Relaxed structures: WMoTe4

In WMoTe4, one Te atom in 16 (next to 3 Mo) was replaced by P, Sb or I. All runs used one cell of 24 atoms, in which the atoms and the lattice relaxed.

P substituting for Te (next to 3 Mo) in WMoTe4 (P-6m2), 1 in 16, spin-polarized, relaxed in rVV10:
{"group": "P3m1", "cell": {"a": 7.175, "c": 14.091}, "sites": [["Mo", "1b", "1/3", "2/3", 0.9942], ["Mo", "3d", 0.3214, 0.1607, 0.9946], ["P", "1a", 0, 0, 0.8974], ["Te", "1a", 0, 0, 0.1318], ["Te", "1b", "1/3", "2/3", 0.3722], ["Te", "1b", "1/3", "2/3", 0.6316], ["Te", "3d", 0.0007, 0.5003, 0.1236], ["Te", "3d", 0.3312, 0.1656, 0.6321], ["Te", "3d", 0.3343, 0.1672, 0.3715], ["Te", "3d", 0.5008, 0.0016, 0.8664], ["W", "1a", 0, 0, 0.501], ["W", "3d", 0.5004, 0.0008, 0.5023]]}

Sb substituting for Te (next to 3 Mo) in WMoTe4 (P-6m2), 1 in 16, relaxed in rVV10:
{"group": "P3m1", "cell": {"a": 7.211, "c": 14.055}, "sites": [["Mo", "1b", "1/3", "2/3", 0.9988], ["Mo", "3d", 0.3323, 0.1661, 0.9996], ["Sb", "1a", 0, 0, 0.8663], ["Te", "1a", 0, 0, 0.1281], ["Te", "1b", "1/3", "2/3", 0.3712], ["Te", "1b", "1/3", "2/3", 0.6307], ["Te", "3d", 0.0008, 0.5004, 0.1286], ["Te", "3d", 0.3326, 0.1663, 0.631], ["Te", "3d", 0.3334, 0.1667, 0.3709], ["Te", "3d", 0.5004, 0.0007, 0.8702], ["W", "1a", 0, 0, 0.5008], ["W", "3d", 0.5002, 0.0004, 0.501]]}
